Relaxed structures: MnCoNi6

One point defect at a time was put into MnCoNi6: Mn-on-Ni antisite (next to 4 Mn and 8 Ni); Ni vacancy (next to 4 Co and 8 Ni). The perfect cell has 32 atoms. Its lattice was held, and the atoms relaxed.

A neutral Mn-on-Ni antisite (next to 4 Mn and 8 Ni) in MnCoNi6 (P4/mmm), 32-atom cell, spin-polarized, relaxed in PBEsol (VASP):
{"group": "I4/mmm", "cell": {"a": 6.969, "c": 14.014}, "sites": [["Co", "8f", 0.25, 0.25, 0.25], ["Mn", "2b", 0, 0, 0.5], ["Mn", "8h", 0.2479, 0.2479, 0], ["Ni", "2a", 0, 0, 0], ["Ni", "4c", 0, 0.5, 0], ["Ni", "4d", 0, 0.5, 0.25], ["Ni", "4e", 0, 0, 0.2502], ["Ni", "16n", 0, 0.2499, 0.1281], ["Ni", "16n", 0, 0.251, 0.3729]]}

A neutral Ni vacancy (next to 4 Co and 8 Ni) in MnCoNi6 (P4/mmm), 32-atom cell, spin-polarized, relaxed in PBEsol (VASP):
{"group": "I4/mmm", "cell": {"a": 6.969, "c": 14.014}, "sites": [["Co", "8h", 0.2471, 0.2471, 0.5], ["Mn", "8f", 0.25, 0.25, 0.25], ["Ni", "2a", 0, 0, 0], ["Ni", "4c", 0, 0.5, 0], ["Ni", "4d", 0, 0.5, 0.25], ["Ni", "4e", 0, 0, 0.251], ["Ni", "16n", 0, 0.2471, 0.3801], ["Ni", "16n", 0, 0.2506, 0.1223]]}
